Relaxed structures: Lu4As2SbBi

In Lu4As2SbBi, a fraction x of the Lu atoms was replaced by Y. Every composition used one cell of 8 atoms with 4 of these sites, and the atoms and the lattice relaxed.

Lu4As2SbBi (P2/m), relaxed in r2SCAN (VASP):
{"group": "P2/m", "cell": {"a": 7.202, "b": 4.162, "c": 7.301, "beta": 109.24}, "sites": [["As", "1f", 0, 0.5, 0.5], ["As", "1g", 0.5, 0, 0.5], ["Bi", "1a", 0, 0, 0], ["Lu", "2m", 0.2456, 0, 0.7304], ["Lu", "2n", 0.2593, 0.5, 0.2711], ["Sb", "1e", 0.5, 0.5, 0]]}

Lu4As2SbBi (P2/m), relaxed in PBEsol (VASP):
{"group": "P2/m", "cell": {"a": 7.102, "b": 4.1, "c": 7.231, "beta": 109.11}, "sites": [["As", "1f", 0, 0.5, 0.5], ["As", "1g", 0.5, 0, 0.5], ["Bi", "1a", 0, 0, 0], ["Lu", "2m", 0.2454, 0, 0.729], ["Lu", "2n", 0.2602, 0.5, 0.2732], ["Sb", "1e", 0.5, 0.5, 0]]}

YLu3As2SbBi (Pm), relaxed in PBEsol (VASP):
{"group": "Pm", "cell": {"a": 7.14, "b": 4.122, "c": 7.268, "beta": 109.13}, "sites": [["As", "1a", 0.5012, 0, 0.498], ["As", "1b", 0.9967, 0.5, 0.496], ["Bi", "1a", 0.9969, 0, 0.002], ["Lu", "1a", 0.7543, 0, 0.2721], ["Lu", "1b", 0.2605, 0.5, 0.2717], ["Lu", "1b", 0.74, 0.5, 0.7254], ["Sb", "1b", 0.505, 0.5, 0.0038], ["Y", "1a", 0.2453, 0, 0.731]]}

Y2Lu2As2SbBi (P2/m), relaxed in PBEsol (VASP):
{"group": "P2/m", "cell": {"a": 7.179, "b": 4.146, "c": 7.307, "beta": 109.14}, "sites": [["As", "1f", 0, 0.5, 0.5], ["As", "1g", 0.5, 0, 0.5], ["Bi", "1a", 0, 0, 0], ["Lu", "2n", 0.2603, 0.5, 0.273], ["Sb", "1e", 0.5, 0.5, 0], ["Y", "2m", 0.2456, 0, 0.7301]]}

Y3LuAs2SbBi (Pm), relaxed in PBEsol (VASP):
{"group": "Pm", "cell": {"a": 7.215, "b": 4.167, "c": 7.341, "beta": 109.15}, "sites": [["As", "1a", 0.5033, 0, 0.5037], ["As", "1b", 0.9986, 0.5, 0.5022], ["Bi", "1a", 0.9953, 0, 0.9963], ["Lu", "1b", 0.7399, 0.5, 0.7261], ["Sb", "1b", 0.503, 0.5, 0.9982], ["Y", "1a", 0.2458, 0, 0.7314], ["Y", "1a", 0.7545, 0, 0.2712], ["Y", "1b", 0.2597, 0.5, 0.2709]]}

Y4As2SbBi (P2/m), relaxed in r2SCAN (VASP):
{"group": "P2/m", "cell": {"a": 7.368, "b": 4.253, "c": 7.454, "beta": 109.24}, "sites": [["As", "1f", 0, 0.5, 0.5], ["As", "1g", 0.5, 0, 0.5], ["Bi", "1a", 0, 0, 0], ["Sb", "1e", 0.5, 0.5, 0], ["Y", "2m", 0.2458, 0, 0.7316], ["Y", "2n", 0.2587, 0.5, 0.2701]]}

Y4As2SbBi (P2/m), relaxed in PBEsol (VASP):
{"group": "P2/m", "cell": {"a": 7.253, "b": 4.189, "c": 7.376, "beta": 109.15}, "sites": [["As", "1f", 0, 0.5, 0.5], ["As", "1g", 0.5, 0, 0.5], ["Bi", "1a", 0, 0, 0], ["Sb", "1e", 0.5, 0.5, 0], ["Y", "2m", 0.2457, 0, 0.7303], ["Y", "2n", 0.2595, 0.5, 0.2717]]}
